LiAgH2 (I41/amd)

LiAgH2 was modelled from LiAgF2 (I41/amd) by replacing F by H.

The geometry is from LDA (VASP, 520 eV cutoff) under symmetry constraints. Values from the machine-learned potential PET-MAD-S 1.6 follow a separate relaxation.

Computing times, on virtual CPUs of a shared server
Method | k-points | One run
LDA (VASP) | 11×11×11 | 3.2 min on 1 CPU
PET-MAD-S 1.6 | n/a | under 1 s on 1 CPU
One run is the wall time to compute the 8-atom cell from scratch, at fixed geometry with those k-points, plus any analysis of its bands, orbitals and charges, which differs between methods.

A machine-learned potential finds that this structure, once disturbed, distorts and gains at least 64 meV per atom. The density of states is a broadened average over interpolated bands, and can be 20% or more from the value at the Fermi level itself.

The crystal is tetragonal (I41/amd). Its primitive cell in POSCAR format:
LiAgH2
1.0
-1.9729 1.9729 4.396
1.9729 -1.9729 4.396
1.9729 1.9729 -4.396
Li H Ag
2 4 2
Direct
0.25 0.75 0.5
0.5 0.5 0
0.4844 0.9844 0.5
0.7344 0.7344 0
0.0156 0.5156 0.5
0.2656 0.2656 0
0 0 0
0.75 0.25 0.5

Property | Method and value
Formation energy (eV/atom) | LDA gives −0.190, PET-MAD-S 1.6 gives −0.063
Volume per atom (Å³) | LDA gives 8.56, PET-MAD-S 1.6 gives 9.49
Bulk modulus (GPa) | PET-MAD-S 1.6 gives 48
Density of states at E_F (states/eV per atom) | LDA gives 0.04

It has no band gap in LDA, and the states at the Fermi level are mainly Ag d and H s.

At 0 K, PET-MAD-S 1.6 finds it unstable, with imaginary vibration in a supercell of 64 atoms (down to 401i cm⁻¹).